Crystal record: Al5P4As (R-3m)

Al5P4As was modelled from In5P4As (R-3m; itself made from InP by substitution) by replacing In by Al.

Method
Structure relaxed by r2SCAN in our DFT code. Relaxed separately: the machine-learned potential MACE-MPA-0.

Computing times, on virtual CPUs of a shared AMD EPYC server
Method | k-points | One run
r2SCAN (our DFT code) | 11×11×11 | 1.7 min on 1 CPU
r2SCAN (VASP) | 11×11×11 | not given
r2SCAN+SOC (our DFT code) | 11×11×11 | 2.3 min on 2 CPUs
HSE06 (our DFT code) | 10×10×10 | 36 s on 16 CPUs
MACE-MPA-0 | n/a | under 1 s on 1 CPU
One run is the wall time to compute the 10-atom cell from scratch, at fixed geometry with those k-points, plus any analysis of its bands, orbitals and charges, which differs between methods.

The formation energy's elemental references include orthorhombic P. The density of states is a broadened average over interpolated bands, and can be 20% or more from the value at the Fermi level itself.

Structure
The crystal is trigonal (R-3m). Its primitive cell in POSCAR format:
Al5P4As
1.0
-3.5887 0 0
1.7943 -3.1079 0
1.7943 1.036 14.7901
P As Al
4 1 5
Direct
0.399 0.1995 0.5985
0.601 0.8005 0.4015
0.8027 0.4014 0.2041
0.1973 0.5986 0.7959
0 0 0
0.7963 0.8982 0.6945
0 0.5 0.5
0.2037 0.1018 0.3055
0.4069 0.7035 0.1104
0.5931 0.2965 0.8896

Stability
At 0 K, MACE-MPA-0 finds no imaginary vibration in a supercell of 40 atoms.

Properties
Property | Method and value
Formation energy (eV/atom) | r2SCAN gives −0.359, MACE-MPA-0 gives −0.316
Volume per atom (Å³) | r2SCAN gives 16.50, MACE-MPA-0 gives 16.63
Bulk modulus (GPa) | MACE-MPA-0 gives 94
Density of states at E_F (states/eV per atom) | r2SCAN gives 0.26

It has no band gap in r2SCAN, and the states at the Fermi level are mainly P p and As p. It has none in HSE06 either.